Relaxed structures: CoNi6Ge4

One point defect at a time was put into CoNi6Ge4: Ge vacancy (next to 10 Ni); Ge vacancy (next to 8 Ni); Ge interstitial. The perfect cell has 33 atoms. Its lattice was held, and the atoms relaxed.

CoNi6Ge4 (P3m1), relaxed in r2SCAN:
{"group": "P3m1", "cell": {"a": 3.924, "c": 9.944}, "sites": [["Co", "1a", 0, 0, 0.374], ["Ge", "1b", "1/3", "2/3", 0.2512], ["Ge", "1b", "1/3", "2/3", 0.757], ["Ge", "1c", "2/3", "1/3", 0.492], ["Ge", "1c", "2/3", "1/3", 0.9994], ["Ni", "1a", 0, 0, 0.1203], ["Ni", "1a", 0, 0, 0.6273], ["Ni", "1a", 0, 0, 0.8781], ["Ni", "1b", "1/3", "2/3", 0.5059], ["Ni", "1c", "2/3", "1/3", 0.2407], ["Ni", "1c", "2/3", "1/3", 0.7541]]}

CoNi6Ge4 (P3m1), relaxed in PBEsol:
{"group": "P3m1", "cell": {"a": 3.918, "c": 9.896}, "sites": [["Co", "1a", 0, 0, 0.6259], ["Ge", "1b", "1/3", "2/3", 0.2409], ["Ge", "1b", "1/3", "2/3", 0.7502], ["Ge", "1c", "2/3", "1/3", 0.0008], ["Ge", "1c", "2/3", "1/3", 0.5078], ["Ni", "1a", 0, 0, 0.1223], ["Ni", "1a", 0, 0, 0.3729], ["Ni", "1a", 0, 0, 0.8794], ["Ni", "1b", "1/3", "2/3", 0.4938], ["Ni", "1c", "2/3", "1/3", 0.247], ["Ni", "1c", "2/3", "1/3", 0.759]]}

A neutral Ge vacancy (next to 10 Ni) in CoNi6Ge4 (P3m1), 33-atom cell, relaxed in r2SCAN:
{"group": "P31m", "cell": {"a": 6.797, "c": 9.944}, "sites": [["Co", "3c", 0, 0.3187, 0.3725], ["Ge", "1a", 0, 0, 0.2491], ["Ge", "2b", "1/3", "2/3", 0.2444], ["Ge", "2b", "1/3", "2/3", 0.751], ["Ge", "3c", 0, 0.6807, 0.994], ["Ge", "3c", 0, 0.6911, 0.4973], ["Ni", "1a", 0, 0, 0.605], ["Ni", "2b", "1/3", "2/3", 0.4883], ["Ni", "3c", 0, 0.3298, 0.1178], ["Ni", "3c", 0, 0.3616, 0.8756], ["Ni", "3c", 0, 0.3662, 0.624], ["Ni", "3c", 0, 0.6647, 0.2396], ["Ni", "3c", 0, 0.7061, 0.7523]]}

A neutral Ge vacancy (next to 10 Ni) in CoNi6Ge4 (P3m1), 33-atom cell, relaxed in PBEsol:
{"group": "P31m", "cell": {"a": 6.787, "c": 9.896}, "sites": [["Co", "3c", 0, 0.3192, 0.3728], ["Ge", "1a", 0, 0, 0.2512], ["Ge", "2b", "1/3", "2/3", 0.2415], ["Ge", "2b", "1/3", "2/3", 0.7519], ["Ge", "3c", 0, 0.6811, 0.9941], ["Ge", "3c", 0, 0.6903, 0.4969], ["Ni", "1a", 0, 0, 0.6026], ["Ni", "2b", "1/3", "2/3", 0.488], ["Ni", "3c", 0, 0.3294, 0.1185], ["Ni", "3c", 0, 0.3622, 0.8757], ["Ni", "3c", 0, 0.3669, 0.6244], ["Ni", "3c", 0, 0.6645, 0.2404], ["Ni", "3c", 0, 0.7085, 0.752]]}

A neutral Ge vacancy (next to 8 Ni) in CoNi6Ge4 (P3m1), 33-atom cell, relaxed in r2SCAN:
{"group": "P31m", "cell": {"a": 6.797, "c": 9.944}, "sites": [["Co", "3c", 0, 0.668, 0.3751], ["Ge", "1a", 0, 0, 0.4882], ["Ge", "2b", "1/3", "2/3", 0.4931], ["Ge", "2b", "1/3", "2/3", 0.9997], ["Ge", "3c", 0, 0.3258, 0.7744], ["Ge", "3c", 0, 0.3277, 0.2363], ["Ni", "1a", 0, 0, 0.2445], ["Ni", "1a", 0, 0, 0.739], ["Ni", "2b", "1/3", "2/3", 0.2509], ["Ni", "2b", "1/3", "2/3", 0.7431], ["Ni", "3c", 0, 0.3326, 0.5083], ["Ni", "3c", 0, 0.6473, 0.1233], ["Ni", "3c", 0, 0.6491, 0.8754], ["Ni", "3c", 0, 0.6656, 0.6259]]}

A neutral Ge vacancy (next to 8 Ni) in CoNi6Ge4 (P3m1), 33-atom cell, relaxed in PBEsol:
{"group": "P31m", "cell": {"a": 6.787, "c": 9.896}, "sites": [["Co", "3c", 0, 0.6686, 0.3749], ["Ge", "1a", 0, 0, 0.4869], ["Ge", "2b", "1/3", "2/3", 0.4933], ["Ge", "2b", "1/3", "2/3", 0.9998], ["Ge", "3c", 0, 0.3261, 0.7756], ["Ge", "3c", 0, 0.3282, 0.2364], ["Ni", "1a", 0, 0, 0.2416], ["Ni", "1a", 0, 0, 0.7391], ["Ni", "2b", "1/3", "2/3", 0.2504], ["Ni", "2b", "1/3", "2/3", 0.7436], ["Ni", "3c", 0, 0.3326, 0.5085], ["Ni", "3c", 0, 0.6486, 0.123], ["Ni", "3c", 0, 0.6509, 0.8754], ["Ni", "3c", 0, 0.6656, 0.6259]]}

A neutral Ge interstitial in CoNi6Ge4 (P3m1), 33-atom cell, relaxed in r2SCAN:
34
Lattice="0 6.7971 0 5.8865 -3.3986 0 0 0 -9.9438" pbc="T T T"
Ge 1.962 -0.931 -9.918
Ni 1.962 1.476 -9.893
Ni 0.072 -0.01 -8.754
Ni 3.853 -0.01 -8.754
Ni 1.962 3.756 -8.793
Ni 0.029 2.351 -7.688
Ni 3.895 2.351 -7.688
Ge 3.936 -2.192 -7.527
Ge 1.962 1.191 -7.49
Ge 5.875 1.206 -7.527
Ni 1.962 -1.073 -7.283
Ni 5.824 -3.276 -6.282
Ni 3.987 0.123 -6.282
Ni 1.962 3.366 -6.3
Ni 3.909 -2.19 -5.088
Ni 1.962 1.17 -5.061
Ni 0.015 4.607 -5.088
Ge 0.01 2.338 -4.978
Ge 3.914 2.338 -4.978
Ge 1.962 -1.09 -4.866
Co 1.962 3.422 -3.766
Co 0.004 0.07 -3.748
Co 3.92 0.07 -3.748
Ge 4.089 -2.121 -2.674
Ge 5.722 1.278 -2.674
Ge 1.962 1.011 -2.63
Ni 1.962 5.518 -2.371
Ni 0.159 2.43 -2.32
Ni 3.765 2.43 -2.32
Ni 0.03 0.045 -1.255
Ni 3.894 0.045 -1.255
Ge 1.962 3.492 -1.18
Ge 5.475 -1.302 -0.031
Ge 4.336 2.097 -0.031

A neutral Ge interstitial in CoNi6Ge4 (P3m1), 33-atom cell, relaxed in PBEsol:
34
Lattice="0 6.7868 0 5.8776 -3.3934 0 0 0 -9.8958" pbc="T T T"
Ge 1.959 -0.945 -9.859
Ni 1.959 1.453 -9.878
Ni 0.064 0.012 -8.707
Ni 3.855 0.012 -8.707
Ni 1.959 3.709 -8.748
Ni 0.018 2.348 -7.617
Ni 3.9 2.348 -7.617
Ge 3.924 -2.19 -7.504
Ge 1.959 1.201 -7.466
Ge 5.872 1.204 -7.504
Ni 1.959 -1.065 -7.291
Ni 1.959 3.378 -6.263
Ni 5.826 -3.28 -6.248
Ni 3.97 0.114 -6.248
Ni 3.91 -2.186 -5.064
Ni 0.008 4.601 -5.064
Ni 1.959 1.167 -5.043
Ge 1.959 -1.092 -4.858
Ge 0.013 2.336 -4.949
Ge 3.905 2.336 -4.949
Co 0.004 0.07 -3.732
Co 3.915 0.07 -3.732
Co 1.959 3.416 -3.745
Ge 4.08 -2.118 -2.651
Ge 5.716 1.275 -2.651
Ge 1.959 1.013 -2.618
Ni 1.959 5.517 -2.365
Ni 0.153 2.423 -2.312
Ni 3.766 2.423 -2.312
Ni 0.033 0.043 -1.25
Ni 3.885 0.043 -1.25
Ge 1.959 3.486 -1.176
Ge 5.465 -1.291 -0.023
Ge 4.331 2.102 -0.023
